Relaxed structures: W2Se3S

The Se and S atoms of W2Se3S were arranged in different patterns on the sites that they share. All patterns used one cell of 12 atoms with 8 of these sites, and the atoms and the lattice relaxed.

W2Se3S (R3m), relaxed in r2SCAN+D3(BJ) (VASP):
{"group": "R3m", "cell": {"a": 6.536, "c": 19.401}, "sites": [["S", "3a", 0, 0, 0.2595], ["S", "3a", 0, 0, 0.4185], ["Se", "9b", 0.0014, 0.5007, 0.2528], ["Se", "9b", 0.1667, 0.3334, 0.7584], ["W", "3a", 0, 0, 0.0053], ["W", "9b", 0.0066, 0.5033, 0.0057]]}

W2Se3S (R3m), relaxed in rev-vdW-DF2 (Quantum ESPRESSO):
{"group": "R3m", "cell": {"a": 6.541, "c": 19.431}, "sites": [["S", "3a", 0, 0, 0.5835], ["S", "3a", 0, 0, 0.7438], ["Se", "9b", 0.0001, 0.5001, 0.5768], ["Se", "9b", 0.1674, 0.3348, 0.084], ["W", "3a", 0, 0, 0.9974], ["W", "9b", 0.1699, 0.3397, 0.3303]]}

W2Se3S (Pm), relaxed in r2SCAN+D3(BJ) (VASP):
{"group": "Pm", "cell": {"a": 5.657, "b": 3.268, "c": 6.741, "beta": 106.14}, "sites": [["S", "1a", 0.4179, 0, 0.2501], ["Se", "1a", 0.2549, 0, 0.754], ["Se", "1b", 0.754, 0.5, 0.7586], ["Se", "1b", 0.9261, 0.5, 0.2746], ["W", "1a", 0.0103, 0, 0.0156], ["W", "1b", 0.5038, 0.5, 0.0163]]}

W2Se3S (Pm), relaxed in rev-vdW-DF2 (Quantum ESPRESSO):
{"group": "Pm", "cell": {"a": 5.662, "b": 3.272, "c": 6.751, "beta": 106.12}, "sites": [["S", "1b", 0.4185, 0.5, 0.2523], ["Se", "1a", 0.7531, 0, 0.756], ["Se", "1a", 0.9269, 0, 0.277], ["Se", "1b", 0.2544, 0.5, 0.7517], ["W", "1a", 0.504, 0, 0.0165], ["W", "1b", 0.0102, 0.5, 0.0156]]}
